Relaxed structures: MgTe

In MgTe, one Te atom in 16 was replaced by Se, I or Bi. All runs used one cell of 32 atoms, in which the atoms and the lattice relaxed.

Se substituting for Te in MgTe (F-43m), 1 in 16, relaxed in PBE (VASP):
{"group": "I-43m", "cell": {"a": 12.949}, "sites": [["Mg", "8c", 0.1175, 0.1175, 0.1175], ["Mg", "24g", 0.125, 0.3739, 0.3739], ["Se", "2a", 0, 0, 0], ["Te", "6b", 0, 0, 0.5], ["Te", "24g", 0.0006, 0.2477, 0.2477]]}

I substituting for Te in MgTe (F-43m), 1 in 16, relaxed in PBE (VASP):
{"group": "I-43m", "cell": {"a": 13.11}, "sites": [["I", "2a", 0, 0, 0], ["Mg", "8c", 0.1343, 0.1343, 0.1343], ["Mg", "24g", 0.1234, 0.3753, 0.3753], ["Te", "6b", 0, 0, 0.5], ["Te", "24g", 0.002, 0.2506, 0.7494]]}

Bi substituting for Te in MgTe (F-43m), 1 in 16, spin-polarized, relaxed in PBE (VASP):
{"group": "I-43m", "cell": {"a": 13.049}, "sites": [["Bi", "2a", 0, 0, 0], ["Mg", "8c", 0.1279, 0.1279, 0.1279], ["Mg", "24g", 0.1244, 0.1244, 0.6252], ["Te", "6b", 0, 0, 0.5], ["Te", "24g", 0.0004, 0.2512, 0.7488]]}
